Trigonal Zr2AlB6 from first principles

Zr2AlB6 was modelled from ZrB2 (P6/mmm) by replacing 33.3% of the Zr by Al in an ordered pattern.

Method
We optimised the atoms and lattice with plane-wave r2SCAN in VASP, keeping the symmetry. For comparison we relaxed it with the machine-learned potential PET-OMAD-S.

Computing times, on virtual CPUs of a shared Intel Xeon server
Method | k-points | One run
r2SCAN (VASP) | 8×8×8 | 3.2 min on 1 CPU
LAK (VASP) | 8×8×8 | 2.5 min on 2 CPUs
HSE06 (VASP) | 8×8×8 | 15 min on 16 CPUs
HSE03 (VASP) | 8×8×8 | 14 min on 16 CPUs
PET-OMAD-S | n/a | under 1 s on 1 CPU
One run is the wall time to compute the 9-atom cell from scratch, at fixed geometry with those k-points, plus any analysis of its bands, orbitals and charges, which differs between methods. HSE06 (VASP) takes its exact exchange from every second k-point along each axis. HSE03 (VASP) takes its exact exchange from every second k-point along each axis.

The thermal expansion is from quasi-harmonic theory to first order, for the perfect crystal. Against 74 measured crystals, r2SCAN's mean coefficient was typically 10% off, and one time in ten 30% or more. PBEsol's was no worse, at 9% and 21%. The phonons were computed in supercells, with k-meshes of their own and a smearing of 0.3 eV. The learned potential's expansion is only a rough guide: typically 10% off PBEsol's, and at times a third or more. A metal's electrons add a small part, which the learned potential leaves out. The heat capacity is that of harmonic phonons and any free electrons at the static lattice, with the work of expansion. Against 65 measured crystals, the heat capacity in r2SCAN or PBEsol was typically 1.5% off, and one time in ten 5% or more.

Structure
The crystal is trigonal (R-3m). Its primitive cell in extended XYZ format, in Å:
9
Lattice="-1.5481 -2.6814 -3.5416 1.5481 -2.6814 3.5416 -3.0962 0 3.5416" pbc="T T T"
B 0.011 -3.582 1.771
B -3.107 -3.582 1.771
B -1.548 -0.881 1.771
B -3.107 -1.781 1.771
B -1.548 -4.482 1.771
B 0.011 -1.781 1.771
Al 0 0 0
Zr -1.548 -2.681 3.508
Zr -1.548 -2.681 0.034

Properties
Method | Formation energy (eV/atom) | Volume per atom (Å³) | Mean linear thermal expansion coefficient at 300 K (10⁻⁶/K) | Heat capacity at constant pressure at 300 K (J/(K·mol of atoms))
r2SCAN | −0.668 | 9.80 | 6.57 | 16.4
PET-OMAD-S | −0.698 | 9.65 | 5.25 | 16.3

It has no band gap in r2SCAN, and the states at the Fermi level are mainly Zr d and B p. It has none in HSE06 or HSE03 either.

Stability
At 0 K, r2SCAN finds no imaginary vibration at the zone centre. Its r2SCAN energy of mixing from ZrB2 and AlB2 in the P6/mmm structure is +59 meV/atom.